Computed properties of Yb4H4Br3Cl (I4mm)

Yb4H4Br3Cl was derived from YbHCl (P4/nmm) by replacing 75% of the Cl by Br in an ordered pattern.

We optimised the atoms and lattice with plane-wave HSE06 in our DFT code, keeping the symmetry. We then ran TPSS (VASP) on the result. For comparison we relaxed it with r2SCAN (our DFT code).

Computing times, on virtual CPUs of a shared Intel Xeon server
Method | k-points | One run
HSE06 (our DFT code) | 3×3×3 | 4.2 min on 2 CPUs
r2SCAN (our DFT code) | 5×5×5 | 4 min on 1 CPU
TPSS (VASP) | 5×5×5 | not given
One run is the wall time to compute the 12-atom cell from scratch, at fixed geometry with those k-points, plus any analysis of its bands, orbitals and charges, which differs between methods. Semilocal runs correct the energies, forces and stresses of HSE06 (our DFT code) for a coarse k-mesh, and a single run's time leaves them out.

The formation energy's elemental references include the Br2 molecule. TPSS: The 4f electrons are frozen in the core as in Yb2+, so there are no 4f levels or moments. The HSE06 k-mesh is coarse, which can put its gap about 0.05 eV off.

The crystal is tetragonal (I4mm). Its primitive cell in POSCAR format:
Yb4H4Br3Cl
1.0
3.8177 -3.8177 0
3.8177 3.8177 0
-3.8177 0 8.6346
H Br Cl Yb
4 3 1 4
Direct
0.0023 0.9994 0.0017
0.4994 0.5023 0.0017
0.0023 0.5023 0.0017
0.4994 0.9994 0.0017
0.095 0.095 0.6899
0.595 0.595 0.6899
0.408 0.908 0.316
0.893 0.393 0.2859
0.8278 0.8278 0.1555
0.3278 0.3278 0.1555
0.6756 0.1756 0.8512
0.1746 0.6746 0.8493

At 0 K, PBEsol in our DFT code finds no imaginary vibration at the zone centre. Its HSE06 energy of mixing from YbHCl and YbHBr in the P4/nmm structure is +3 meV/atom.

Property | HSE06 | r2SCAN | TPSS
Band gap (eV) | 2.89 | 0.82 | 4.70
Formation energy (eV/atom) | −1.481 | −1.575 | n/a
Volume per atom (Å³) | 20.98 | 19.13 | n/a
Bulk modulus (GPa) | 13 | 23 | n/a
Harmonic-mean electron mass (m_e) | n/a | 0.573 | n/a
Shear modulus (GPa) | 11 | 18 | n/a

In HSE06 the gap is nearly direct in this ordered cell. The machine-learned potential PET-OMat-S has no result, as it relaxes the crystal to another structure.